Relaxed structures: La2CoFeO6

In La2CoFeO6, every Co atom was replaced by Al or Ti. Each began in the structure of La2CoFeO6, and the atoms and the lattice relaxed within its symmetry.

La2TiFeO6 (P4/mmm), spin-polarized, unstable to distortion according to a learned potential, relaxed in PBE (Quantum ESPRESSO):
{"group": "P4/mmm", "cell": {"a": 3.909, "c": 7.98}, "sites": [["Fe", "1a", 0, 0, 0], ["La", "2h", 0.5, 0.5, 0.234], ["O", "2e", 0, 0.5, 0.5], ["O", "2f", 0, 0.5, 0], ["O", "2g", 0, 0, 0.257], ["Ti", "1b", 0, 0, 0.5]]}
